Relaxed structures: ZrSn3S6Te2

In ZrSn3S6Te2, one S atom in 12 (site 2 of 4) was replaced by P, Cl or Br. All runs used one cell of 24 atoms, in which the atoms and the lattice relaxed.

ZrSn3S6Te2 (Cm), relaxed in r2SCAN (our DFT code):
{"group": "Cm", "cell": {"a": 13.065, "b": 7.963, "c": 7.327, "beta": 123.08}, "sites": [["S", "2a", 0.3668, 0, 0.6052], ["S", "2a", 0.3872, 0, 0.1367], ["S", "4b", 0.1148, 0.2736, 0.6242], ["S", "4b", 0.1336, 0.2741, 0.1358], ["Sn", "2a", 0.1275, 0.5, 0.3855], ["Sn", "4b", 0.3775, 0.2353, 0.3681], ["Te", "2a", 0.3774, 0.5, 0.0821], ["Te", "2a", 0.3927, 0.5, 0.676], ["Zr", "2a", 0.0967, 0.5, 0.8583]]}

ZrSn3S6Te2 (Cm), relaxed in PBEsol (our DFT code):
{"group": "Cm", "cell": {"a": 12.837, "b": 7.943, "c": 7.218, "beta": 122.79}, "sites": [["S", "2a", 0.3618, 0, 0.604], ["S", "2a", 0.3882, 0, 0.1316], ["S", "4b", 0.1174, 0.2728, 0.6312], ["S", "4b", 0.1318, 0.2724, 0.1322], ["Sn", "2a", 0.1303, 0.5, 0.3887], ["Sn", "4b", 0.3774, 0.2337, 0.3668], ["Te", "2a", 0.3757, 0.5, 0.0742], ["Te", "2a", 0.3988, 0.5, 0.6857], ["Zr", "2a", 0.0921, 0.5, 0.8554]]}

ZrSn3S6Te2 (Cm), relaxed in HSE06 (our DFT code):
{"group": "Cm", "cell": {"a": 13.059, "b": 7.935, "c": 7.303, "beta": 123.08}, "sites": [["S", "2a", 0.3676, 0, 0.6045], ["S", "2a", 0.3882, 0, 0.1395], ["S", "4b", 0.1144, 0.2741, 0.6235], ["S", "4b", 0.1341, 0.2746, 0.1369], ["Sn", "2a", 0.1272, 0.5, 0.3849], ["Sn", "4b", 0.3781, 0.2362, 0.3687], ["Te", "2a", 0.3759, 0.5, 0.081], ["Te", "2a", 0.3909, 0.5, 0.6733], ["Zr", "2a", 0.0971, 0.5, 0.8586]]}

ZrSn3S6Te2 (Cm), relaxed in LDA (CP2K):
{"group": "Cm", "cell": {"a": 12.677, "b": 7.872, "c": 7.185, "beta": 123.53}, "sites": [["S", "2a", 0.3599, 0, 0.6043], ["S", "2a", 0.3834, 0, 0.1278], ["S", "4b", 0.1197, 0.272, 0.6326], ["S", "4b", 0.1291, 0.2717, 0.129], ["Sn", "2a", 0.1298, 0.5, 0.3881], ["Sn", "4b", 0.3761, 0.2333, 0.3666], ["Te", "2a", 0.3813, 0.5, 0.0853], ["Te", "2a", 0.4021, 0.5, 0.6839], ["Zr", "2a", 0.0938, 0.5, 0.8541]]}

P substituting for S (site 2 of 4) in ZrSn3S6Te2 (Cm), 1 in 12, relaxed in r2SCAN (our DFT code):
24
Lattice="-6.5843 -4.004 -0.1327 -6.5843 4.004 -0.1327 1.9427 4.004 -12.0744" pbc="T T T"
S -6.894 4.004 -11.516
S -3.432 2.205 -11.411
Te -0.009 4.004 -11.351
S -3.432 5.803 -11.411
Zr -4.783 4.004 -10.15
Sn -7.93 2.18 -9.924
Sn -1.346 1.824 -9.791
S -5.657 2.181 -8.595
S -5.657 5.827 -8.595
P -8.93 4.004 -8.418
Te -2.451 4.004 -8.099
Sn -6.713 4.004 -7.065
Te -4.269 4.004 -5.5
S -4.639 0 -5.359
S -7.693 2.172 -5.357
S -1.108 1.832 -5.225
Zr -2.446 0 -4.106
Sn -5.59 -1.88 -3.814
Sn -5.59 1.88 -3.814
S -9.974 2.219 -2.583
S -3.39 1.785 -2.45
S -6.551 0 -2.359
Te -6.748 4.004 -2.122
Sn -4.368 0 -0.875

P substituting for S (site 2 of 4) in ZrSn3S6Te2 (Cm), 1 in 12, relaxed in PBEsol (our DFT code):
24
Lattice="-6.5073 -3.9875 -0.132 -6.5073 3.9875 -0.132 1.9171 3.9875 -11.8635" pbc="T T T"
S -6.849 3.987 -11.361
S -3.412 2.18 -11.219
S -3.412 5.795 -11.219
Te 0.051 3.987 -11.143
Zr -4.76 3.987 -10.017
Sn -7.851 2.182 -9.738
Sn -1.343 1.805 -9.606
S -5.55 2.158 -8.462
S -5.55 5.817 -8.462
P -8.843 3.987 -8.202
Te -2.467 3.987 -7.917
Sn -6.594 3.987 -6.924
Te -4.142 3.987 -5.401
S -4.619 0 -5.317
S -7.619 2.148 -5.279
S -1.112 1.84 -5.147
Zr -2.451 0 -4.092
Sn -5.531 -1.861 -3.733
Sn -5.531 1.861 -3.733
S -9.812 2.204 -2.557
S -3.304 1.784 -2.425
S -6.497 0 -2.265
Te -6.751 3.987 -2.056
Sn -4.289 0 -0.854

P substituting for S (site 2 of 4) in ZrSn3S6Te2 (Cm), 1 in 12, relaxed in HSE06 (our DFT code):
24
Lattice="-6.5701 -3.9963 -0.1475 -6.5701 3.9963 -0.1475 1.9107 3.9963 -12.0359" pbc="T T T"
S -6.902 3.996 -11.491
S -3.445 2.205 -11.386
S -3.445 5.787 -11.386
Te -0.054 3.996 -11.314
Zr -4.795 3.996 -10.125
Sn -7.933 2.177 -9.913
Sn -1.363 1.819 -9.765
S -5.669 2.178 -8.585
S -5.669 5.814 -8.585
P -8.921 3.996 -8.412
Te -2.479 3.996 -8.091
Sn -6.716 3.996 -7.064
Te -4.288 3.996 -5.503
S -7.678 2.172 -5.358
S -4.638 0 -5.345
S -1.108 1.825 -5.21
Zr -2.444 0 -4.097
Sn -5.582 -1.877 -3.815
Sn -5.582 1.877 -3.815
S -9.964 2.222 -2.599
S -3.394 1.775 -2.452
S -6.529 0 -2.371
Te -6.74 3.996 -2.147
Sn -4.364 0 -0.881

P substituting for S (site 2 of 4) in ZrSn3S6Te2 (Cm), 1 in 12, relaxed in LDA (CP2K):
24
Lattice="-6.3792 -3.9603 -0.0862 -6.3792 3.9603 -0.0862 1.9618 3.9603 -11.7933" pbc="T T T"
S -6.63 3.96 -11.262
S -3.298 2.166 -11.133
S -3.298 5.755 -11.133
Te 0.152 3.96 -11.041
Zr -4.591 3.96 -9.874
Sn -1.257 1.787 -9.551
Sn -7.636 2.173 -9.637
S -5.354 2.142 -8.334
S -5.354 5.779 -8.334
P -8.638 3.96 -8.13
Te -2.27 3.96 -7.848
Sn -6.427 3.96 -6.828
S -4.505 0 -5.278
Te -4.022 3.96 -5.278
S -7.477 2.13 -5.203
S -1.098 1.83 -5.117
Zr -2.384 0 -4.014
Sn -5.406 -1.843 -3.685
Sn -5.406 1.843 -3.685
S -3.211 1.775 -2.359
S -9.59 2.186 -2.446
S -6.392 0 -2.237
Te -6.536 3.96 -1.987
Sn -4.21 0 -0.818

Cl substituting for S (site 2 of 4) in ZrSn3S6Te2 (Cm), 1 in 12, relaxed in r2SCAN (our DFT code):
24
Lattice="-6.6951 -3.9937 -0.2002 -6.6951 3.9937 -0.2002 1.8527 3.9937 -12.1201" pbc="T T T"
S -7.204 3.994 -11.563
Te -0.017 3.994 -11.575
S -3.661 2.202 -11.488
S -3.661 5.785 -11.488
Zr -5.001 3.994 -10.29
Sn -8.136 2.045 -10.135
Sn -1.441 1.949 -9.935
S -5.994 2.22 -8.653
Cl -9.28 3.994 -8.667
S -5.994 5.767 -8.653
Te -2.771 3.994 -8.162
Sn -6.653 3.994 -6.936
S -7.849 2.219 -5.533
Te -4.188 3.994 -5.531
S -4.693 0 -5.419
S -1.154 1.775 -5.332
Zr -2.535 0 -4.1
Sn -5.672 -1.866 -3.879
Sn -5.672 1.866 -3.879
S -10.152 2.189 -2.706
S -3.456 1.804 -2.506
S -6.639 0 -2.388
Te -6.937 3.994 -2.224
Sn -4.443 0 -0.926

Cl substituting for S (site 2 of 4) in ZrSn3S6Te2 (Cm), 1 in 12, relaxed in PBEsol (our DFT code):
24
Lattice="-6.6107 -3.9775 -0.1673 -6.6107 3.9775 -0.1673 1.8827 3.9775 -11.9135" pbc="T T T"
S -7.098 3.977 -11.373
S -3.588 2.179 -11.266
Te 0.119 3.977 -11.339
S -3.588 5.776 -11.266
Zr -4.924 3.977 -10.117
Sn -7.978 2.031 -9.914
Sn -1.368 1.947 -9.747
S -5.82 2.197 -8.481
S -5.82 5.758 -8.481
Cl -9.073 3.977 -8.394
Te -2.733 3.977 -7.979
Sn -6.553 3.977 -6.793
S -4.658 0 -5.359
S -7.77 2.195 -5.404
Te -4.064 3.977 -5.387
S -1.159 1.782 -5.237
Zr -2.532 0 -4.045
Sn -5.607 -1.851 -3.793
Sn -5.607 1.851 -3.793
S -9.977 2.17 -2.624
S -3.366 1.807 -2.457
S -6.571 0 -2.292
Te -6.869 3.977 -2.137
Sn -4.356 0 -0.879

Cl substituting for S (site 2 of 4) in ZrSn3S6Te2 (Cm), 1 in 12, relaxed in HSE06 (our DFT code):
24
Lattice="-6.7339 -4.0631 -0.2959 -6.7339 4.0631 -0.2959 1.6871 4.0631 -12.0161" pbc="T T T"
S -7.35 4.063 -11.608
Te -0.206 4.063 -11.583
S -3.842 2.27 -11.465
S -3.842 5.857 -11.465
Zr -5.176 4.063 -10.302
Sn -8.312 2.134 -10.186
Sn -1.578 1.929 -9.89
Cl -9.5 4.063 -8.8
S -6.181 2.309 -8.678
S -6.181 5.817 -8.678
Te -2.936 4.063 -8.156
Sn -6.766 4.063 -6.943
S -7.966 2.296 -5.61
Te -4.277 4.063 -5.628
S -4.77 0 -5.44
S -1.232 1.767 -5.314
Zr -2.616 0 -4.135
Sn -5.726 -1.863 -3.897
Sn -5.726 1.863 -3.897
S -10.26 2.264 -2.835
S -3.526 1.799 -2.539
S -6.67 0 -2.408
Te -7.078 4.063 -2.306
Sn -4.493 0 -0.959

Cl substituting for S (site 2 of 4) in ZrSn3S6Te2 (Cm), 1 in 12, relaxed in LDA (CP2K):
24
Lattice="-6.4665 -3.9267 -0.102 -6.4665 3.9267 -0.102 1.9603 3.9267 -11.8866" pbc="T T T"
S -6.862 3.927 -11.265
S -3.418 2.14 -11.204
Te 0.228 3.927 -11.231
S -3.418 5.714 -11.204
Zr -4.705 3.927 -10.015
Sn -7.709 1.99 -9.801
Sn -1.243 1.936 -9.699
S -5.581 2.154 -8.379
S -5.581 5.699 -8.379
Cl -8.847 3.927 -8.271
Te -2.52 3.927 -7.92
Sn -6.364 3.927 -6.727
S -4.519 0 -5.314
S -7.573 2.154 -5.323
Te -3.94 3.927 -5.269
S -1.107 1.773 -5.221
Zr -2.427 0 -3.974
Sn -5.462 -1.833 -3.747
Sn -5.462 1.833 -3.747
S -9.713 2.131 -2.499
S -3.246 1.796 -2.397
S -6.45 0 -2.272
Te -6.606 3.927 -2.066
Sn -4.255 0 -0.846

Br substituting for S (site 2 of 4) in ZrSn3S6Te2 (Cm), 1 in 12, relaxed in r2SCAN (our DFT code):
24
Lattice="-6.6703 -4.0028 -0.182 -6.6703 4.0028 -0.182 1.8796 4.0028 -12.1708" pbc="T T T"
S -7.15 4.003 -11.579
Te 0.026 4.003 -11.611
S -3.613 2.218 -11.535
S -3.613 5.787 -11.535
Zr -4.948 4.003 -10.311
Sn -8.074 2.028 -10.165
Sn -1.404 1.975 -9.983
S -5.938 2.227 -8.674
S -5.938 5.779 -8.674
Br -9.365 4.003 -8.61
Te -2.715 4.003 -8.196
Sn -6.616 4.003 -6.956
S -7.798 2.226 -5.522
Te -4.159 4.003 -5.529
S -4.665 0 -5.41
S -1.128 1.777 -5.34
Zr -2.502 0 -4.094
Sn -5.64 -1.877 -3.883
Sn -5.64 1.877 -3.883
S -10.095 2.198 -2.686
S -3.425 1.805 -2.504
S -6.611 0 -2.401
Te -6.876 4.003 -2.216
Sn -4.424 0 -0.93

Br substituting for S (site 2 of 4) in ZrSn3S6Te2 (Cm), 1 in 12, relaxed in PBEsol (our DFT code):
24
Lattice="-6.5927 -3.9915 -0.1636 -6.5927 3.9915 -0.1636 1.8853 3.9915 -11.9486" pbc="T T T"
S -7.066 3.991 -11.402
Te 0.136 3.991 -11.372
S -3.569 2.197 -11.309
S -3.569 5.786 -11.309
Zr -4.899 3.991 -10.138
Sn -7.949 2.028 -9.955
Sn -1.356 1.963 -9.791
S -5.794 2.209 -8.507
S -5.794 5.773 -8.507
Br -9.208 3.991 -8.372
Te -2.699 3.991 -8.01
Sn -6.528 3.991 -6.811
S -4.639 0 -5.355
S -7.736 2.207 -5.403
Te -4.04 3.991 -5.402
S -1.143 1.785 -5.239
Zr -2.509 0 -4.042
Sn -5.583 -1.861 -3.799
Sn -5.583 1.861 -3.799
S -9.936 2.183 -2.621
S -3.343 1.809 -2.458
S -6.551 0 -2.307
Te -6.829 3.991 -2.135
Sn -4.344 0 -0.887

Br substituting for S (site 2 of 4) in ZrSn3S6Te2 (Cm), 1 in 12, relaxed in HSE06 (our DFT code):
24
Lattice="-6.7199 -4.0773 -0.2888 -6.7199 4.0773 -0.2888 1.6952 4.0773 -12.0412" pbc="T T T"
S -7.324 4.077 -11.619
Te -0.182 4.077 -11.608
S -3.821 2.288 -11.494
S -3.821 5.866 -11.494
Zr -5.153 4.077 -10.315
Sn -8.281 2.126 -10.212
Sn -1.561 1.951 -9.923
S -6.155 2.322 -8.691
Br -9.615 4.077 -8.743
S -6.155 5.833 -8.691
Te -2.908 4.077 -8.174
Sn -6.745 4.077 -6.954
S -7.935 2.311 -5.607
Te -4.253 4.077 -5.639
S -4.756 0 -5.431
S -1.215 1.767 -5.318
Zr -2.597 0 -4.129
Sn -5.708 -1.872 -3.901
Sn -5.708 1.872 -3.901
S -10.225 2.276 -2.827
S -3.505 1.801 -2.538
S -6.653 0 -2.416
Te -7.043 4.077 -2.303
Sn -4.481 0 -0.965

Br substituting for S (site 2 of 4) in ZrSn3S6Te2 (Cm), 1 in 12, relaxed in LDA (CP2K):
24
Lattice="-6.4464 -3.9431 -0.0953 -6.4464 3.9431 -0.0953 1.9683 3.9431 -11.9298" pbc="T T T"
S -3.392 2.164 -11.255
S -6.822 3.943 -11.297
Te 0.254 3.943 -11.274
S -3.392 5.722 -11.255
Zr -4.675 3.943 -10.037
Sn -7.671 1.988 -9.844
Sn -1.225 1.956 -9.749
S -5.549 2.168 -8.408
S -5.549 5.718 -8.408
Br -8.977 3.943 -8.262
Te -2.481 3.943 -7.953
Sn -6.337 3.943 -6.747
S -4.498 0 -5.307
S -7.536 2.167 -5.319
Te -3.915 3.943 -5.281
S -1.09 1.776 -5.224
Zr -2.4 0 -3.971
Sn -5.433 -1.843 -3.752
Sn -5.433 1.843 -3.752
S -9.667 2.147 -2.492
S -3.22 1.796 -2.397
S -6.426 0 -2.285
Te -6.557 3.943 -2.062
Sn -4.241 0 -0.852
